Relaxed structures: Mg3Hf3Zr

Films of Mg3Hf3Zr with (0001) faces were cut to different thicknesses. Each has the bulk's composition, and bare surfaces. Indices refer to the conventional cell of the ordered crystal (P63/m). The in-plane lattice was held at the bulk's, and all atoms relaxed.

Mg3Hf3Zr (P63/m), relaxed in r2SCAN+SOC:
{"group": "P6_3/m", "cell": {"a": 8.482, "c": 4.966}, "sites": [["Hf", "6h", 0.0997, 0.4769, 0.75], ["Mg", "6h", 0.0466, 0.2376, 0.25], ["Zr", "2c", "1/3", "2/3", 0.25]]}

The (0001) surface of Mg3Hf3Zr (P63/m), 4.9 Å film, relaxed in r2SCAN:
14
Lattice="8.488 0 0 -4.244 7.3508 0 0 0 15.4662" pbc="T T F"
Mg -0.61 1.722 6.379
Zr 0 4.901 6.405
Mg 3.058 5.962 6.379
Mg -2.448 7.018 6.379
Hf 4.798 0.8 6.714
Hf 2.537 2.795 6.714
Hf 5.396 3.756 6.714
Hf -1.152 3.595 8.752
Hf 1.707 4.555 8.752
Hf -0.555 6.551 8.752
Mg 6.692 0.333 9.087
Mg 1.186 1.389 9.087
Zr 4.244 2.45 9.061
Mg 4.854 5.629 9.087

The (0001) surface of Mg3Hf3Zr (P63/m), 4.9 Å film, relaxed in PBEsol:
14
Lattice="8.4043 0 0 -4.2021 7.2783 0 0 0 15.4662" pbc="T T F"
Mg -0.604 1.714 6.366
Zr 0 4.852 6.442
Mg 3.019 5.898 6.366
Mg -2.415 6.944 6.366
Hf 4.754 0.783 6.714
Hf 2.504 2.77 6.714
Hf 5.349 3.725 6.714
Hf -1.147 3.553 8.753
Hf 1.699 4.509 8.753
Hf -0.552 6.495 8.753
Zr 4.202 2.426 9.024
Mg 6.618 0.334 9.1
Mg 1.183 1.38 9.1
Mg 4.806 5.564 9.1

The (0001) surface of Mg3Hf3Zr (P63/m), 4.9 Å film, relaxed in r2SCAN+SOC:
14
Lattice="8.4815 0 0 -4.2407 7.3452 0 0 0 15.4662" pbc="T T F"
Mg -0.611 1.722 6.377
Zr 0 4.897 6.408
Mg 3.055 5.955 6.377
Mg -2.444 7.014 6.377
Hf 4.799 0.799 6.712
Hf 2.533 2.79 6.712
Hf 5.39 3.756 6.712
Hf -1.15 3.589 8.754
Hf 1.708 4.555 8.754
Hf -0.558 6.547 8.754
Mg 6.684 0.332 9.089
Mg 1.186 1.391 9.089
Zr 4.241 2.448 9.059
Mg 4.852 5.623 9.089

The (0001) surface of Mg3Hf3Zr (P63/m), 7.4 Å film, relaxed in r2SCAN:
21
Lattice="8.488 0 0 -4.244 7.3508 0 0 0 17.9323" pbc="T T F"
Mg -0.597 1.749 6.369
Mg 3.028 5.959 6.369
Mg -2.431 6.993 6.369
Zr 0 4.901 6.508
Hf 4.762 0.758 6.619
Hf 2.519 2.847 6.619
Hf 5.45 3.745 6.619
Mg 6.692 0.379 8.966
Mg 1.226 1.366 8.966
Zr 4.244 2.45 8.966
Hf -1.099 3.528 8.966
Hf 1.738 4.635 8.966
Mg 4.814 5.606 8.966
Hf -0.639 6.539 8.966
Hf 4.762 0.758 11.314
Hf 2.519 2.847 11.314
Hf 5.45 3.745 11.314
Zr 0 4.901 11.425
Mg -0.597 1.749 11.563
Mg 3.028 5.959 11.563
Mg -2.431 6.993 11.563

The (0001) surface of Mg3Hf3Zr (P63/m), 7.4 Å film, relaxed in PBEsol:
21
Lattice="8.4043 0 0 -4.2021 7.2783 0 0 0 17.9323" pbc="T T F"
Mg -0.591 1.736 6.355
Mg 2.994 5.899 6.355
Mg -2.403 6.922 6.355
Zr 0 4.852 6.547
Hf 4.702 0.743 6.643
Hf 2.494 2.835 6.643
Hf 5.41 3.7 6.643
Mg 6.623 0.384 8.966
Mg 1.223 1.351 8.966
Zr 4.202 2.426 8.966
Hf -1.084 3.486 8.966
Hf 1.725 4.597 8.966
Mg 4.761 5.544 8.966
Hf -0.641 6.474 8.966
Hf 4.702 0.743 11.289
Hf 2.494 2.835 11.289
Hf 5.41 3.7 11.289
Zr 0 4.852 11.385
Mg -0.591 1.736 11.577
Mg 2.994 5.899 11.577
Mg -2.403 6.922 11.577

The (0001) surface of Mg3Hf3Zr (P63/m), 7.4 Å film, relaxed in r2SCAN+SOC:
21
Lattice="8.4815 0 0 -4.2407 7.3452 0 0 0 17.9323" pbc="T T F"
Mg -0.599 1.748 6.368
Mg 3.026 5.952 6.368
Mg -2.427 6.99 6.368
Zr 0 4.897 6.508
Hf 4.761 0.756 6.62
Hf 2.515 2.844 6.62
Hf 5.447 3.745 6.62
Mg 6.688 0.379 8.966
Mg 1.225 1.364 8.966
Zr 4.241 2.448 8.966
Hf -1.095 3.524 8.966
Hf 1.737 4.635 8.966
Mg 4.81 5.603 8.966
Hf -0.642 6.531 8.966
Hf 4.761 0.756 11.312
Hf 2.515 2.844 11.312
Hf 5.447 3.745 11.312
Zr 0 4.897 11.424
Mg -0.599 1.748 11.564
Mg 3.026 5.952 11.564
Mg -2.427 6.99 11.564

The (0001) surface of Mg3Hf3Zr (P63/m), 9.9 Å film, relaxed in r2SCAN:
28
Lattice="8.488 0 0 -4.244 7.3508 0 0 0 20.3985" pbc="T T F"
Mg -0.603 1.745 6.33
Mg 3.035 5.956 6.33
Mg -2.431 7.001 6.33
Zr 0 4.901 6.494
Hf 4.792 0.78 6.607
Hf 2.523 2.81 6.607
Hf 5.416 3.76 6.607
Hf -1.18 3.519 8.853
Hf 1.786 4.569 8.853
Hf -0.606 6.613 8.853
Mg 6.673 0.345 8.952
Mg 1.206 1.399 8.952
Zr 4.244 2.45 8.994
Mg 4.853 5.607 8.952
Mg -0.609 1.744 11.447
Zr 0 4.901 11.405
Mg 3.038 5.952 11.447
Mg -2.429 7.006 11.447
Hf 4.85 0.737 11.546
Hf 2.458 2.782 11.546
Hf 5.424 3.832 11.546
Hf -1.172 3.59 13.792
Hf 1.721 4.54 13.792
Hf -0.549 6.571 13.792
Zr 4.244 2.45 13.905
Mg 6.675 0.35 14.068
Mg 1.209 1.395 14.068
Mg 4.847 5.606 14.068

The (0001) surface of Mg3Hf3Zr (P63/m), 9.9 Å film, relaxed in PBEsol:
28
Lattice="8.4043 0 0 -4.2021 7.2783 0 0 0 20.3985" pbc="T T F"
Mg -0.599 1.734 6.33
Mg 3 5.893 6.33
Mg -2.401 6.93 6.33
Zr 0 4.852 6.532
Hf 4.736 0.765 6.642
Hf 2.497 2.795 6.642
Hf 5.374 3.719 6.642
Hf -1.166 3.492 8.864
Hf 1.761 4.522 8.864
Hf -0.595 6.542 8.864
Mg 6.606 0.349 8.957
Mg 1.202 1.383 8.957
Zr 4.202 2.426 9
Mg 4.799 5.546 8.957
Mg -0.597 1.732 11.441
Zr 0 4.852 11.399
Mg 3.001 5.895 11.441
Mg -2.404 6.929 11.441
Hf 4.797 0.736 11.535
Hf 2.441 2.756 11.535
Hf 5.368 3.786 11.535
Hf -1.172 3.559 13.757
Hf 1.706 4.484 13.757
Hf -0.534 6.514 13.757
Zr 4.202 2.426 13.866
Mg 6.603 0.349 14.068
Mg 1.203 1.386 14.068
Mg 4.801 5.544 14.068

The (0001) surface of Mg3Hf3Zr (P63/m), 9.9 Å film, relaxed in r2SCAN+SOC:
28
Lattice="8.4815 0 0 -4.2407 7.3452 0 0 0 20.3985" pbc="T T F"
Mg -0.605 1.745 6.332
Mg 3.032 5.949 6.332
Mg -2.427 6.997 6.332
Zr 0 4.897 6.498
Hf 4.79 0.779 6.607
Hf 2.52 2.807 6.607
Hf 5.412 3.759 6.607
Hf -1.178 3.514 8.857
Hf 1.786 4.568 8.857
Hf -0.608 6.608 8.857
Mg 6.667 0.344 8.952
Mg 1.205 1.399 8.952
Zr 4.241 2.448 8.996
Mg 4.85 5.602 8.952
Mg -0.609 1.743 11.447
Zr 0 4.897 11.403
Mg 3.036 5.946 11.447
Mg -2.427 7.002 11.447
Hf 4.849 0.737 11.542
Hf 2.454 2.778 11.542
Hf 5.419 3.831 11.542
Hf -1.171 3.586 13.791
Hf 1.721 4.538 13.791
Hf -0.55 6.566 13.791
Zr 4.241 2.448 13.901
Mg 6.668 0.348 14.067
Mg 1.209 1.396 14.067
Mg 4.846 5.6 14.067

The (0001) surface of Mg3Hf3Zr (P63/m), 12.3 Å film, relaxed in r2SCAN:
35
Lattice="8.488 0 0 -4.244 7.3508 0 0 0 22.8647" pbc="T T F"
Mg -0.604 1.74 6.323
Mg 3.039 5.958 6.323
Mg -2.435 7.004 6.323
Zr 0 4.901 6.481
Hf 4.772 0.781 6.633
Hf 2.535 2.828 6.633
Hf 5.425 3.742 6.633
Mg 6.684 0.359 8.936
Mg 1.213 1.383 8.936
Hf -1.118 3.514 8.884
Hf 1.759 4.625 8.884
Mg 4.835 5.609 8.936
Hf -0.641 6.562 8.884
Zr 4.244 2.45 9.029
Hf 4.842 0.665 11.432
Mg -0.628 1.731 11.432
Hf 2.399 2.825 11.432
Hf 5.491 3.861 11.432
Zr 0 4.901 11.432
Mg 3.059 5.942 11.432
Mg -2.431 7.029 11.432
Zr 4.244 2.45 13.835
Mg 6.684 0.359 13.929
Mg 1.213 1.383 13.929
Mg 4.835 5.609 13.929
Hf -1.118 3.514 13.981
Hf 1.759 4.625 13.981
Hf -0.641 6.562 13.981
Hf 4.772 0.781 16.232
Hf 2.535 2.828 16.232
Hf 5.425 3.742 16.232
Zr 0 4.901 16.384
Mg -0.604 1.74 16.542
Mg 3.039 5.958 16.542
Mg -2.435 7.004 16.542

The (0001) surface of Mg3Hf3Zr (P63/m), 12.3 Å film, relaxed in PBEsol:
35
Lattice="8.4043 0 0 -4.2021 7.2783 0 0 0 22.8647" pbc="T T F"
Mg -0.596 1.731 6.329
Mg 3.001 5.896 6.329
Mg -2.405 6.929 6.329
Zr 0 4.852 6.53
Hf 4.716 0.761 6.672
Hf 2.504 2.814 6.672
Hf 5.387 3.703 6.672
Hf -1.108 3.484 8.899
Hf 1.739 4.577 8.899
Hf -0.631 6.496 8.899
Mg 6.615 0.363 8.95
Mg 1.209 1.368 8.95
Zr 4.202 2.426 9.03
Mg 4.782 5.547 8.95
Hf 4.774 0.671 11.432
Mg -0.614 1.72 11.432
Hf 2.397 2.808 11.432
Hf 5.436 3.798 11.432
Zr 0 4.852 11.432
Mg 3.02 5.886 11.432
Mg -2.405 6.95 11.432
Zr 4.202 2.426 13.834
Mg 6.615 0.363 13.914
Mg 1.209 1.368 13.914
Mg 4.782 5.547 13.914
Hf -1.108 3.484 13.965
Hf 1.739 4.577 13.965
Hf -0.631 6.496 13.965
Hf 4.716 0.761 16.192
Hf 2.504 2.814 16.192
Hf 5.387 3.703 16.192
Zr 0 4.852 16.334
Mg -0.596 1.731 16.535
Mg 3.001 5.896 16.535
Mg -2.405 6.929 16.535

The (0001) surface of Mg3Hf3Zr (P63/m), 12.3 Å film, relaxed in r2SCAN+SOC:
35
Lattice="8.4815 0 0 -4.2407 7.3452 0 0 0 22.8647" pbc="T T F"
Mg -0.606 1.74 6.324
Mg 3.037 5.95 6.324
Mg -2.431 7 6.324
Zr 0 4.897 6.483
Hf 4.771 0.779 6.634
Hf 2.53 2.824 6.634
Hf 5.421 3.742 6.634
Mg 6.678 0.358 8.937
Mg 1.212 1.382 8.937
Hf -1.116 3.51 8.886
Hf 1.759 4.624 8.886
Mg 4.832 5.604 8.937
Hf -0.643 6.556 8.886
Zr 4.241 2.448 9.03
Hf 4.841 0.666 11.432
Mg -0.628 1.731 11.432
Hf 2.397 2.82 11.432
Hf 5.485 3.859 11.432
Zr 0 4.897 11.432
Mg 3.056 5.935 11.432
Mg -2.428 7.024 11.432
Zr 4.241 2.448 13.835
Mg 6.678 0.358 13.928
Mg 1.212 1.382 13.928
Mg 4.832 5.604 13.928
Hf -1.116 3.51 13.979
Hf 1.759 4.624 13.979
Hf -0.643 6.556 13.979
Hf 4.771 0.779 16.231
Hf 2.53 2.824 16.231
Hf 5.421 3.742 16.231
Zr 0 4.897 16.382
Mg -0.606 1.74 16.541
Mg 3.037 5.95 16.541
Mg -2.431 7 16.541
